Relaxed structures from a DFT study of interstitial Al in Si2CN4 (Aea2)

They can include metastable forms and reference structures, such as a clean host or a free molecule. Learned potentials proposed many of the starting structures, and made any amorphous part.

A periodic cell (AlC12N48Si24, charge +1), relaxed in HSE06:
85
Lattice="10.9346 0 0 5.4673 -6.963 -7.2743 5.4673 6.963 -7.2743" pbc="T T T"
C 10.972 -0.062 -14.316
C 16.344 -0.042 -14.283
N 13.777 -1.218 -12.018
N 19.309 -1.136 -11.871
C 13.631 -0.031 -11.923
C 19.186 0.059 -11.871
N 13.476 1.154 -11.783
N 19.056 1.252 -11.817
N 15.768 -3.05 -11.328
Si 7.721 -4.186 -9.703
Si 13.189 -4.153 -9.663
Si 10.445 -2.815 -9.654
N 16.505 1.139 -9.695
Si 11.489 2.822 -9.694
Si 16.966 2.834 -9.739
Si 8.736 4.102 -9.665
Si 14.233 4.133 -9.69
Si 15.933 -2.798 -9.626
C 10.954 -0.001 -9.454
N 11.125 1.184 -9.524
N 10.801 -1.19 -9.367
C 16.435 0 -9.409
N 11.667 -3.812 -8.93
N 17.137 -3.819 -8.94
N 8.944 -3.256 -8.932
N 14.391 -3.126 -8.945
N 16.425 -1.164 -8.94
N 7.541 3.046 -8.937
N 12.997 3.193 -8.932
N 15.738 3.711 -8.926
N 10.256 3.764 -8.936
Si 6.042 -4.234 -7.274
Si 11.503 -4.193 -7.256
Si 8.766 -2.873 -7.263
Si 14.225 -2.801 -7.268
Si 13.149 2.846 -7.251
Si 10.367 4.089 -7.252
Si 15.909 4.093 -7.252
Si 7.635 2.575 -7.245
Al 6.414 -0.771 -7.06
C 8.604 -0.004 -7.089
N 7.521 0.827 -7.084
N 5.586 -5.827 -7.002
N 11.179 -5.839 -6.988
N 8.162 -1.292 -7.041
N 13.93 -1.162 -6.968
C 13.691 0.018 -7.013
N 13.5 1.199 -7.007
N 5.418 5.708 -7.031
N 10.564 5.76 -6.984
N 15.779 -3.186 -6.571
N 7.554 -3.879 -6.517
N 13.026 -3.78 -6.526
N 10.288 -3.205 -6.516
N 6.151 3.091 -6.481
N 11.654 3.232 -6.491
N 8.905 3.532 -6.485
N 14.384 3.796 -6.503
N 5.532 -1.085 -5.219
Si 5.006 -2.789 -4.902
Si 10.442 -2.769 -4.861
Si 8.752 4.112 -4.853
Si 7.718 -4.17 -4.827
Si 13.21 -4.09 -4.849
Si 6.022 2.875 -4.789
Si 11.487 2.869 -4.815
Si 14.222 4.192 -4.832
C 5.547 0.063 -4.724
N 10.761 -1.126 -4.633
C 10.906 0.066 -4.622
N 11.057 1.256 -4.537
N 5.621 1.199 -4.425
N 6.213 -3.686 -4.083
N 11.699 -3.698 -4.102
N 8.949 -3.203 -4.089
N 3.498 -3.084 -4.108
N 7.548 3.163 -4.062
N 13.016 3.207 -4.083
N 4.806 3.831 -4.073
N 8.439 -1.186 -2.174
C 2.707 -0.061 -2.179
C 8.289 0.004 -2.167
N 2.583 1.129 -2.22
N 2.829 -1.255 -2.098
N 8.14 1.196 -2.117

A periodic cell (AlC12N48Si24, net moment 1 μB), relaxed in HSE06:
85
Lattice="10.9346 0 0 5.4673 -6.963 -7.2743 5.4673 6.963 -7.2743" pbc="T T T"
C 10.926 0.017 -14.32
C 16.382 0.05 -14.323
N 19.331 -1.113 -11.898
C 13.599 0.04 -11.879
C 19.14 0.069 -11.914
N 13.413 1.225 -11.863
N 18.954 1.252 -11.878
N 13.779 -1.147 -11.839
Si 7.667 -4.139 -9.742
Si 13.121 -4.12 -9.712
Si 10.381 -2.766 -9.713
Si 15.875 -2.8 -9.711
Si 11.429 2.884 -9.73
Si 16.92 2.858 -9.717
Si 8.71 4.247 -9.703
Si 14.177 4.167 -9.711
C 16.445 0.017 -9.479
C 10.892 0.056 -9.52
N 11.05 1.244 -9.55
N 16.631 1.203 -9.474
N 16.269 -1.171 -9.439
N 10.731 -1.132 -9.447
N 17.079 -3.817 -8.974
N 11.61 -3.729 -8.964
N 8.871 -3.162 -8.965
N 14.353 -3.16 -8.971
N 12.946 3.212 -8.965
N 10.217 3.831 -8.952
N 15.679 3.782 -8.955
N 7.467 3.317 -8.947
Si 5.97 -4.133 -7.284
Si 11.445 -4.09 -7.287
Si 8.7 -2.777 -7.295
Si 14.182 -2.774 -7.305
Si 7.659 2.864 -7.29
Si 13.114 2.863 -7.288
Si 10.377 4.196 -7.279
Si 15.865 4.159 -7.283
N 8.322 -1.147 -7.052
N 13.776 -1.145 -7.097
C 8.203 0.046 -7.108
C 13.633 0.045 -7.084
N 8.113 1.243 -7.139
N 5.562 -5.75 -6.98
N 11.059 -5.722 -7.048
N 13.486 1.234 -7.009
N 5.338 5.785 -7.038
N 10.769 5.823 -7.014
N 15.705 -3.11 -6.556
N 7.489 -3.759 -6.544
N 12.962 -3.73 -6.539
N 10.22 -3.129 -6.542
N 6.13 3.154 -6.528
N 11.598 3.225 -6.544
N 8.86 3.846 -6.526
N 14.339 3.828 -6.54
C 5.741 0.023 -5.047
Si 7.637 -4.093 -4.862
Si 13.126 -4.081 -4.86
Si 10.381 -2.768 -4.867
Si 4.901 -2.705 -4.883
Si 11.443 2.873 -4.869
Si 14.186 4.211 -4.869
Si 5.958 2.805 -4.843
Si 8.695 4.189 -4.847
N 10.739 -1.134 -4.613
N 5.037 -0.998 -4.592
C 10.914 0.052 -4.632
N 11.096 1.238 -4.603
N 5.441 1.185 -4.46
N 11.606 -3.728 -4.116
N 6.14 -3.645 -4.117
N 8.876 -3.153 -4.113
N 3.404 -3.114 -4.106
N 7.49 3.181 -4.118
N 12.946 3.275 -4.123
N 4.758 3.819 -4.111
N 10.22 3.825 -4.114
Al 4.138 0.227 -3.415
N 2.75 1.179 -2.493
N 3.142 -0.998 -2.315
N 8.35 -1.162 -2.183
C 8.178 0.025 -2.195
N 7.991 1.209 -2.155
C 2.334 0.006 -2.015

A periodic cell (AlC12N48Si24, charge -1), relaxed in HSE06:
85
Lattice="10.9346 0 0 5.4673 -6.963 -7.2743 5.4673 6.963 -7.2743" pbc="T T T"
C 10.93 0.017 -14.316
C 16.387 0.046 -14.322
N 19.325 -1.117 -11.903
C 13.601 0.044 -11.884
C 19.133 0.066 -11.917
N 13.414 1.23 -11.869
N 18.94 1.248 -11.882
N 13.783 -1.143 -11.841
Si 7.68 -4.184 -9.741
Si 13.12 -4.12 -9.716
Si 10.377 -2.773 -9.716
Si 15.882 -2.806 -9.707
Si 11.423 2.891 -9.736
Si 16.927 2.868 -9.711
Si 14.178 4.168 -9.707
Si 8.707 4.293 -9.699
N 11.063 1.241 -9.561
N 10.736 -1.135 -9.456
C 16.444 0.02 -9.481
C 10.899 0.053 -9.529
N 16.628 1.207 -9.481
N 16.265 -1.169 -9.445
N 17.086 -3.818 -8.973
N 11.613 -3.725 -8.959
N 8.869 -3.161 -8.968
N 14.355 -3.163 -8.972
N 12.944 3.215 -8.966
N 7.471 3.323 -8.948
N 10.214 3.824 -8.949
N 15.678 3.781 -8.949
Si 5.967 -4.134 -7.283
Si 11.448 -4.092 -7.284
Si 8.701 -2.775 -7.302
Si 14.188 -2.777 -7.303
Si 7.658 2.865 -7.293
Si 13.112 2.864 -7.288
Si 10.373 4.195 -7.282
Si 15.872 4.158 -7.273
N 8.138 1.249 -7.164
N 8.357 -1.139 -7.072
N 13.761 -1.148 -7.119
C 13.625 0.041 -7.096
C 8.209 0.051 -7.11
N 5.555 -5.747 -6.96
N 11.074 -5.727 -7.043
N 13.471 1.229 -7.024
N 5.316 5.789 -7.014
N 10.777 5.819 -7.003
N 15.705 -3.107 -6.554
N 7.489 -3.751 -6.544
N 12.964 -3.729 -6.535
N 10.219 -3.138 -6.539
N 6.133 3.15 -6.522
N 11.597 3.227 -6.543
N 8.86 3.846 -6.522
N 14.339 3.821 -6.538
C 5.841 0.01 -5.062
Si 7.631 -4.084 -4.863
Si 13.137 -4.074 -4.852
Si 10.382 -2.77 -4.865
Si 4.903 -2.655 -4.878
Si 11.444 2.875 -4.866
Si 14.187 4.202 -4.864
Si 5.943 2.757 -4.835
Si 8.688 4.185 -4.845
N 10.731 -1.133 -4.627
N 5.012 -0.972 -4.6
C 10.909 0.053 -4.636
N 11.085 1.239 -4.616
N 5.412 1.172 -4.446
N 11.609 -3.724 -4.113
N 6.138 -3.64 -4.12
N 8.879 -3.157 -4.107
N 3.409 -3.115 -4.101
N 7.485 3.181 -4.117
N 12.943 3.273 -4.121
N 4.761 3.823 -4.114
N 10.217 3.828 -4.112
Al 4.116 0.213 -3.429
N 2.762 1.163 -2.484
N 3.16 -0.977 -2.294
N 8.354 -1.16 -2.179
C 8.18 0.026 -2.194
N 7.997 1.211 -2.146
C 2.24 -0.011 -1.989

A periodic cell (AlC12N48Si24, charge -2, net moment 1 μB), relaxed in HSE06:
85
Lattice="10.9346 0 0 5.4673 -6.963 -7.2743 5.4673 6.963 -7.2743" pbc="T T T"
C 16.413 -0.025 -14.278
Al 12.022 -0.17 -13.715
C 13.361 -0.101 -12.245
N 19.378 -1.166 -11.866
C 19.179 0.018 -11.918
N 18.991 1.202 -11.917
N 13.832 -1.213 -11.75
N 13.54 1.103 -11.747
Si 7.665 -4.135 -9.704
Si 10.461 -2.88 -9.654
Si 15.848 -2.817 -9.713
Si 11.475 2.799 -9.688
Si 16.933 2.775 -9.711
Si 8.727 4.123 -9.686
Si 14.208 4.274 -9.659
Si 13.273 -4.341 -9.601
C 16.506 -0.05 -9.512
N 16.715 1.125 -9.507
N 10.829 -1.237 -9.373
N 16.363 -1.235 -9.45
C 10.98 -0.043 -9.41
N 11.11 1.152 -9.389
N 17.083 -3.789 -8.977
N 14.329 -3.062 -8.956
N 11.656 -3.901 -8.936
N 8.907 -3.216 -8.932
N 7.504 3.171 -8.938
N 12.951 3.26 -8.942
N 15.679 3.611 -8.948
N 10.226 3.743 -8.935
Si 5.907 -4.242 -7.328
Si 11.472 -4.182 -7.256
Si 14.201 -2.782 -7.278
Si 7.654 2.8 -7.256
Si 13.132 2.853 -7.291
Si 10.378 4.118 -7.259
Si 15.846 4.147 -7.329
N 16.185 5.811 -7.253
N 5.468 -5.884 -7.236
Si 8.669 -2.903 -7.249
N 13.475 1.203 -7.103
N 10.723 5.762 -7.052
N 8.285 -1.253 -7
C 8.124 -0.061 -7.038
C 13.688 0.027 -7.036
N 7.957 1.131 -7.038
N 11.162 -5.812 -6.905
N 13.904 -1.147 -6.909
N 7.451 -3.917 -6.538
N 12.959 -3.717 -6.51
N 10.203 -3.242 -6.519
N 15.698 -3.208 -6.523
N 11.622 3.184 -6.515
N 6.17 3.252 -6.483
N 8.881 3.736 -6.502
N 14.366 3.756 -6.499
Si 13.128 -4.121 -4.856
Si 7.678 -4.275 -4.813
Si 4.951 -2.856 -4.85
Si 10.351 -2.842 -4.843
Si 6.033 2.794 -4.811
Si 11.466 2.816 -4.842
Si 14.234 4.144 -4.836
Si 8.68 4.154 -4.794
N 10.766 -1.203 -4.659
N 5.551 1.165 -4.676
N 5.345 -1.225 -4.584
C 5.46 -0.031 -4.645
C 10.959 -0.02 -4.649
N 11.182 1.159 -4.613
N 6.132 -3.845 -4.094
N 11.614 -3.778 -4.101
N 3.419 -3.178 -4.089
N 8.838 -3.15 -4.093
N 12.985 3.209 -4.098
N 10.234 3.742 -4.099
N 4.804 3.765 -4.065
N 7.552 3.035 -4.042
C 2.743 -0.008 -2.223
N 2.591 1.18 -2.232
N 2.89 -1.198 -2.148
N 8.602 -1.113 -1.958
N 8.463 1.224 -1.807
C 9.009 0.057 -1.488
C 10.151 0.031 -0.499

A periodic cell (AlC12N48Si24, charge -3), relaxed in HSE06:
85
Lattice="10.9346 0 0 5.4673 -6.963 -7.2743 5.4673 6.963 -7.2743" pbc="T T T"
C 11.007 -0.018 -14.284
C 16.422 0.041 -14.325
N 18.933 1.118 -11.974
N 19.391 -1.225 -11.861
C 19.164 -0.054 -11.94
C 13.763 0.054 -11.873
N 13.954 -1.13 -11.844
N 13.578 1.241 -11.846
Si 8.618 4.208 -9.755
Si 7.696 -4.307 -9.731
Si 13.2 -4.203 -9.701
Si 15.919 -2.86 -9.697
Si 10.41 -2.84 -9.7
Si 16.973 2.798 -9.662
Si 11.453 2.89 -9.695
Si 14.226 4.3 -9.686
N 10.728 -1.155 -9.53
N 16.318 -1.221 -9.514
C 10.897 0.036 -9.506
C 16.447 -0.03 -9.482
N 11.082 1.228 -9.463
N 16.547 1.164 -9.426
N 12.981 3.248 -8.956
N 10.214 3.886 -8.979
N 17.136 -3.812 -8.939
N 11.681 -3.723 -8.944
N 8.932 -3.308 -8.931
N 14.395 -3.151 -8.949
N 7.558 3.102 -8.915
N 15.737 3.767 -8.943
Si 6.072 -4.151 -7.265
Si 11.479 -4.095 -7.278
Si 14.241 -2.831 -7.28
Si 8.763 -2.686 -7.28
N 8.349 -1.069 -7.266
Si 13.138 2.841 -7.297
Si 15.914 4.123 -7.278
Si 10.406 4.184 -7.284
Si 7.749 2.686 -7.222
C 13.691 0.001 -7.067
N 13.491 1.184 -7.083
N 5.737 -5.796 -6.962
N 11.038 -5.723 -7.019
N 13.89 -1.182 -7.004
N 5.356 5.76 -6.981
N 10.856 5.806 -7
N 8.179 1.205 -6.677
N 13.008 -3.771 -6.52
N 7.57 -3.739 -6.514
N 15.755 -3.203 -6.53
N 10.322 -3.072 -6.489
N 6.185 3.145 -6.531
N 11.609 3.143 -6.521
N 14.388 3.752 -6.524
N 8.89 3.87 -6.542
C 8.531 -0.058 -6.444
Si 13.172 -4.191 -4.861
Si 4.962 -2.843 -4.852
Si 6.056 2.803 -4.858
Si 14.237 4.099 -4.85
Si 8.764 4.17 -4.857
Si 7.755 -4.075 -4.843
Si 10.524 -2.755 -4.78
Si 11.494 2.739 -4.817
N 5.223 -1.185 -4.612
C 5.467 -0.009 -4.606
Al 9.375 0.084 -4.632
N 5.691 1.167 -4.564
N 11.101 1.088 -4.439
N 10.889 -1.131 -4.336
N 11.674 -3.846 -4.085
N 6.228 -3.735 -4.097
N 3.502 -3.327 -4.102
N 8.964 -3.105 -4.1
N 12.999 3.185 -4.117
N 7.527 3.258 -4.096
N 4.809 3.738 -4.103
N 10.262 3.728 -4.1
C 11.636 -0.07 -4.003
C 12.89 -0.121 -2.969
C 8.474 0.08 -2.766
N 2.374 -1.32 -2.693
N 2.38 1.003 -2.454
N 8.079 1.183 -2.166
N 8.427 -1.079 -2.124

A periodic cell (AlC12N48Si24, charge -4, net moment 1 μB), relaxed in HSE06:
85
Lattice="10.9346 0 0 5.4673 -6.963 -7.2743 5.4673 6.963 -7.2743" pbc="T T T"
Al 12.404 -0.122 -14.304
C 16.427 -0.051 -14.257
C 13.333 -0.089 -12.465
N 13.695 -1.223 -11.883
C 19.18 0.022 -11.895
N 19.003 1.21 -11.9
N 19.356 -1.166 -11.834
N 13.488 1.073 -11.834
Si 7.666 -4.265 -9.656
Si 15.826 -2.8 -9.712
Si 11.477 2.785 -9.686
Si 16.957 2.8 -9.703
Si 13.272 -4.365 -9.598
Si 10.448 -2.909 -9.647
Si 8.734 4.272 -9.635
Si 14.214 4.254 -9.646
C 16.462 -0.017 -9.527
N 16.769 1.135 -9.55
N 10.843 -1.264 -9.363
N 16.208 -1.178 -9.438
C 10.998 -0.07 -9.416
N 11.133 1.124 -9.399
N 17.077 -3.708 -8.98
N 11.653 -3.922 -8.926
N 8.901 -3.219 -8.941
N 14.309 -3.076 -8.948
N 7.518 3.184 -8.948
N 12.96 3.23 -8.932
N 15.678 3.585 -8.932
N 10.243 3.713 -8.93
Si 5.89 -4.231 -7.353
N 5.485 -5.858 -7.287
Si 8.667 -2.913 -7.27
Si 14.189 -2.794 -7.271
Si 7.651 2.805 -7.279
Si 13.149 2.867 -7.271
Si 10.381 4.096 -7.268
Si 15.867 4.196 -7.327
N 16.265 5.831 -7.302
Si 11.471 -4.205 -7.246
C 8.13 -0.063 -7.057
N 7.923 1.121 -7.064
N 13.511 1.215 -7.061
N 8.332 -1.248 -7.012
C 13.688 0.031 -7.023
N 10.751 5.734 -7.003
N 11.183 -5.837 -6.889
N 13.867 -1.152 -6.931
N 7.43 -3.877 -6.548
N 12.952 -3.724 -6.493
N 10.197 -3.263 -6.516
N 15.68 -3.207 -6.512
N 6.173 3.25 -6.49
N 11.635 3.181 -6.501
N 8.9 3.68 -6.504
N 14.374 3.792 -6.487
Si 7.66 -4.297 -4.84
Si 13.148 -4.097 -4.826
Si 4.941 -2.852 -4.836
Si 10.339 -2.847 -4.842
Si 6.032 2.8 -4.819
Si 11.461 2.831 -4.821
Si 14.217 4.131 -4.807
Si 8.649 4.17 -4.821
N 10.733 -1.196 -4.674
C 5.476 -0.029 -4.665
C 10.916 -0.009 -4.65
N 5.555 1.168 -4.69
N 5.405 -1.226 -4.641
N 11.101 1.176 -4.624
N 6.13 -3.844 -4.089
N 11.617 -3.76 -4.099
N 8.833 -3.176 -4.087
N 3.419 -3.143 -4.064
N 12.977 3.184 -4.074
N 4.802 3.76 -4.062
N 10.219 3.784 -4.106
N 7.549 3.027 -4.039
N 3.044 -1.114 -2.079
N 2.564 1.129 -2.146
N 8.611 -1.146 -1.911
N 8.456 1.199 -1.815
C 2.497 -0.04 -1.538
C 9.034 0.043 -1.458
C 10.175 0.042 -0.494

A periodic cell (AlC12N48Si24, charge -5), relaxed in HSE06:
85
Lattice="10.9346 0 0 5.4673 -6.963 -7.2743 5.4673 6.963 -7.2743" pbc="T T T"
Al 12.381 -0.119 -14.309
C 16.425 -0.044 -14.264
C 13.344 -0.087 -12.479
N 13.716 -1.213 -11.883
C 19.18 0.017 -11.911
N 18.994 1.204 -11.901
N 19.355 -1.171 -11.848
N 13.495 1.075 -11.842
Si 7.658 -4.267 -9.652
Si 15.825 -2.812 -9.711
Si 11.478 2.786 -9.691
Si 16.951 2.8 -9.7
Si 13.296 -4.386 -9.599
Si 10.443 -2.912 -9.649
N 16.776 1.13 -9.551
Si 8.73 4.271 -9.635
Si 14.207 4.28 -9.63
N 16.245 -1.191 -9.465
C 16.48 -0.026 -9.539
N 10.82 -1.258 -9.375
C 10.972 -0.066 -9.432
N 11.099 1.129 -9.415
N 17.073 -3.715 -8.973
N 7.521 3.175 -8.952
N 11.654 -3.905 -8.932
N 8.896 -3.218 -8.941
N 14.306 -3.05 -8.949
N 12.963 3.195 -8.944
N 15.673 3.57 -8.929
N 10.244 3.718 -8.934
Si 5.896 -4.248 -7.338
Si 11.479 -4.2 -7.259
Si 8.674 -2.911 -7.268
Si 14.194 -2.792 -7.272
Si 7.647 2.812 -7.279
Si 13.143 2.866 -7.279
Si 10.379 4.104 -7.272
Si 15.865 4.212 -7.33
N 16.286 5.817 -7.268
N 5.5 -5.848 -7.223
C 8.144 -0.056 -7.061
N 7.935 1.127 -7.065
N 13.474 1.207 -7.057
N 8.35 -1.24 -7.019
C 13.668 0.027 -7.015
N 10.739 5.743 -7.004
N 11.183 -5.83 -6.896
N 13.86 -1.154 -6.916
N 7.437 -3.856 -6.54
N 12.955 -3.723 -6.493
N 10.206 -3.258 -6.515
N 15.688 -3.181 -6.519
N 6.168 3.233 -6.494
N 11.63 3.19 -6.503
N 8.9 3.686 -6.506
N 14.374 3.761 -6.486
Si 7.662 -4.294 -4.84
Si 13.149 -4.101 -4.828
Si 4.94 -2.851 -4.841
Si 10.335 -2.851 -4.834
Si 6.032 2.804 -4.822
Si 11.46 2.832 -4.823
Si 14.217 4.123 -4.819
Si 8.646 4.173 -4.819
N 10.734 -1.198 -4.672
C 5.475 -0.027 -4.655
N 5.558 1.169 -4.686
N 5.397 -1.224 -4.628
C 10.917 -0.011 -4.65
N 11.108 1.174 -4.642
N 6.128 -3.84 -4.092
N 11.619 -3.764 -4.099
N 8.832 -3.182 -4.088
N 3.42 -3.149 -4.064
N 12.972 3.187 -4.072
N 4.795 3.754 -4.061
N 10.217 3.78 -4.109
N 7.541 3.041 -4.044
N 2.579 1.125 -2.171
N 3.037 -1.117 -2.083
N 8.486 1.208 -1.85
N 8.562 -1.177 -1.818
C 2.497 -0.035 -1.542
C 9.091 0.045 -1.404
C 10.158 0.045 -0.502

A periodic cell (AlC12N48Si24, charge +3), relaxed in DD-RSH-CAM:
85
Lattice="10.9346 0 0 5.4673 -6.963 -7.2743 5.4673 6.963 -7.2743" pbc="T T T"
C 16.417 0.025 -14.354
C 10.966 0.013 -14.311
N 18.953 1.144 -11.953
C 19.107 -0.035 -11.92
C 13.683 0.145 -11.882
N 13.529 1.311 -11.913
N 19.252 -1.218 -11.846
N 13.842 -1.044 -11.796
Si 7.668 -4.192 -9.682
Si 13.132 -4.091 -9.715
Si 15.867 -2.868 -9.694
Si 10.389 -2.787 -9.704
Si 16.944 2.747 -9.659
Si 11.467 2.837 -9.702
Si 8.719 4.106 -9.676
Si 14.242 4.124 -9.682
N 16.226 -1.236 -9.636
N 10.751 -1.166 -9.459
C 16.394 -0.057 -9.545
C 10.954 0.013 -9.506
N 11.159 1.187 -9.504
N 16.564 1.118 -9.424
N 11.638 -3.78 -8.976
N 17.087 -3.809 -8.943
N 8.883 -3.18 -8.942
N 14.361 -3.231 -8.93
N 7.543 3.067 -8.893
N 12.977 3.249 -8.944
N 10.24 3.774 -8.931
N 15.734 3.76 -8.934
Si 5.983 -4.135 -7.255
Si 11.477 -4.131 -7.283
Si 8.741 -2.802 -7.285
Si 14.187 -2.798 -7.259
Si 13.148 2.824 -7.281
Si 10.425 4.196 -7.289
Si 15.873 4.17 -7.265
Si 7.681 2.852 -7.207
N 11.162 -5.769 -7.115
N 13.856 -1.156 -7.118
C 13.644 0.014 -7.092
N 5.714 -5.778 -6.991
N 8.465 -1.048 -7.049
N 13.415 1.184 -7.016
N 10.744 5.816 -7.004
N 16.217 5.802 -7.048
C 8.32 0.075 -6.778
N 12.957 -3.739 -6.506
N 7.481 -3.65 -6.513
N 10.24 -3.177 -6.521
N 15.686 -3.186 -6.509
N 6.158 3.194 -6.515
N 11.636 3.228 -6.525
N 8.904 3.848 -6.5
N 14.371 3.764 -6.516
N 8.221 1.277 -6.396
Si 7.659 -4.021 -4.851
Si 5.933 2.815 -4.867
Si 11.484 2.836 -4.887
Si 14.178 4.142 -4.852
Si 8.717 4.37 -4.889
Si 13.151 -4.183 -4.849
Si 10.448 -2.885 -4.843
Si 4.9 -2.799 -4.839
N 10.872 -1.179 -4.684
C 10.88 -0.018 -4.725
N 10.708 1.222 -4.711
N 5.175 -1.134 -4.639
C 5.436 0.021 -4.627
N 5.736 1.183 -4.57
Al 8.882 1.79 -4.6
N 7.557 3.208 -4.185
N 11.647 -3.805 -4.058
N 6.171 -3.684 -4.08
N 3.42 -3.23 -4.071
N 8.917 -3.095 -4.095
N 12.955 3.136 -4.094
N 10.114 3.62 -4.106
N 4.759 3.775 -4.088
N 8.276 1.22 -2.859
C 8.363 0.03 -2.473
N 2.818 -1.239 -2.151
N 8.482 -1.099 -2.225
C 2.697 -0.052 -2.197
N 2.561 1.137 -2.21

A periodic cell (AlC12N48Si24, charge +2, net moment 1 μB), relaxed in DD-RSH-CAM:
85
Lattice="10.9346 0 0 5.4673 -6.963 -7.2743 5.4673 6.963 -7.2743" pbc="T T T"
C 21.719 -0.061 -14.389
C 16.388 0.024 -14.318
N 13.647 -1.126 -12.475
C 13.565 0.055 -12.074
N 19.333 -1.125 -11.889
C 19.162 0.057 -11.895
N 18.993 1.238 -11.856
N 13.471 1.185 -11.827
Si 7.645 -4.137 -9.708
Si 13.131 -4.142 -9.664
Si 10.39 -2.829 -9.675
Si 15.866 -2.841 -9.666
Si 11.454 2.796 -9.662
Si 16.889 2.78 -9.694
Si 14.183 4.165 -9.652
Si 8.703 4.115 -9.623
N 16.237 -1.215 -9.466
C 10.889 -0.008 -9.46
C 16.412 -0.036 -9.484
N 16.584 1.142 -9.467
N 10.688 -1.183 -9.448
N 11.093 1.169 -9.437
N 11.627 -3.756 -8.914
N 17.083 -3.835 -8.925
N 8.89 -3.275 -8.913
N 14.361 -3.193 -8.919
N 7.469 3.145 -8.906
N 12.949 3.207 -8.911
N 15.678 3.719 -8.916
N 10.225 3.775 -8.922
Si 7.631 2.646 -7.273
Si 15.885 4.1 -7.258
Si 10.416 4.18 -7.277
Si 5.989 -4.266 -7.24
Si 11.477 -4.118 -7.242
Si 8.718 -2.883 -7.247
Si 14.213 -2.807 -7.245
Si 13.13 2.823 -7.245
N 5.975 -5.97 -7.096
N 8.364 -1.24 -7.061
N 5.75 5.639 -7.068
N 11.201 -5.79 -7.025
N 13.968 -1.144 -7.032
C 8.262 -0.066 -7.033
C 13.709 0.02 -7.032
N 8.179 1.131 -6.955
N 13.455 1.189 -6.991
Al 7.618 5.473 -7.034
N 10.579 5.832 -7.021
N 8.759 3.868 -6.594
N 7.485 -3.796 -6.475
N 12.956 -3.705 -6.479
N 15.685 -3.304 -6.473
N 10.218 -3.222 -6.481
N 6.159 3.091 -6.495
N 11.602 3.236 -6.497
N 14.361 3.811 -6.504
Si 7.644 -4.069 -4.802
Si 13.127 -4.101 -4.818
Si 4.919 -2.817 -4.826
Si 10.395 -2.794 -4.822
Si 5.972 2.791 -4.8
Si 11.442 2.838 -4.835
Si 8.694 4.153 -4.834
Si 14.189 4.198 -4.834
N 5.299 -1.185 -4.653
N 10.735 -1.148 -4.635
C 5.487 -0.01 -4.608
C 10.907 0.032 -4.636
N 11.082 1.213 -4.592
N 5.674 1.166 -4.512
N 6.136 -3.769 -4.053
N 11.618 -3.747 -4.062
N 8.887 -3.175 -4.053
N 12.949 3.231 -4.082
N 7.479 3.257 -4.061
N 4.752 3.773 -4.078
N 10.198 3.821 -4.101
N 3.385 -3.092 -4.03
N 2.552 1.095 -2.303
C 8.218 0.014 -2.192
N 8.023 1.188 -2.224
N 8.413 -1.162 -2.121
C 2.669 -0.028 -2.028
N 2.761 -1.217 -1.619

A periodic cell (AlC12N48Si24, charge +1), relaxed in DD-RSH-CAM:
85
Lattice="10.9346 0 0 5.4673 -6.963 -7.2743 5.4673 6.963 -7.2743" pbc="T T T"
C 10.967 -0.065 -14.326
C 16.355 -0.039 -14.31
N 13.833 -1.201 -11.989
N 19.34 -1.139 -11.896
C 13.65 -0.023 -11.929
C 19.182 0.043 -11.893
N 13.466 1.153 -11.824
N 19.017 1.225 -11.842
N 15.756 -3.086 -11.303
Si 7.72 -4.182 -9.686
Si 13.179 -4.151 -9.655
N 16.541 1.139 -9.658
Si 11.487 2.818 -9.684
Si 16.965 2.845 -9.719
Si 8.748 4.108 -9.661
Si 14.227 4.136 -9.678
Si 10.438 -2.812 -9.647
Si 15.933 -2.812 -9.608
C 10.953 0.001 -9.48
N 11.154 1.175 -9.539
N 10.771 -1.177 -9.414
C 16.45 0.009 -9.386
N 11.669 -3.784 -8.912
N 17.147 -3.807 -8.914
N 8.946 -3.258 -8.914
N 14.4 -3.161 -8.923
N 16.427 -1.155 -8.924
N 7.532 3.088 -8.921
N 12.988 3.206 -8.918
N 10.25 3.739 -8.916
N 15.727 3.709 -8.913
Si 6.042 -4.236 -7.258
Si 8.761 -2.853 -7.251
Si 14.213 -2.814 -7.257
Si 11.49 -4.187 -7.247
Si 7.637 2.599 -7.237
Si 13.143 2.832 -7.244
Si 10.378 4.091 -7.24
Si 15.897 4.094 -7.243
N 8.16 -1.269 -7.06
Al 6.436 -0.741 -7.071
C 8.61 0.018 -7.106
N 7.526 0.846 -7.094
N 5.639 -5.843 -7.023
N 11.172 -5.839 -7.02
N 13.929 -1.167 -6.997
C 13.678 0.003 -7.036
N 13.474 1.175 -7.033
N 5.359 5.718 -7.038
N 10.597 5.764 -7.013
N 7.537 -3.839 -6.497
N 13.005 -3.769 -6.503
N 10.274 -3.211 -6.496
N 15.753 -3.224 -6.55
N 6.16 3.123 -6.472
N 11.657 3.23 -6.472
N 8.91 3.556 -6.469
N 14.385 3.761 -6.487
N 5.535 -1.089 -5.257
Si 5.003 -2.804 -4.898
Si 7.715 -4.164 -4.821
Si 13.196 -4.108 -4.835
Si 10.435 -2.772 -4.844
C 5.564 0.06 -4.772
Si 6.022 2.88 -4.79
Si 11.488 2.857 -4.801
Si 8.752 4.119 -4.835
Si 14.219 4.178 -4.824
N 10.746 -1.127 -4.638
C 10.916 0.054 -4.631
N 11.095 1.233 -4.555
N 5.652 1.186 -4.481
N 6.215 -3.683 -4.069
N 11.692 -3.699 -4.082
N 8.947 -3.213 -4.071
N 3.5 -3.116 -4.099
N 13.005 3.22 -4.061
N 4.792 3.797 -4.055
N 7.532 3.191 -4.046
N 8.446 -1.178 -2.186
C 2.728 -0.049 -2.204
C 8.27 0.001 -2.189
N 2.567 1.131 -2.23
N 8.089 1.181 -2.158
N 2.894 -1.23 -2.146
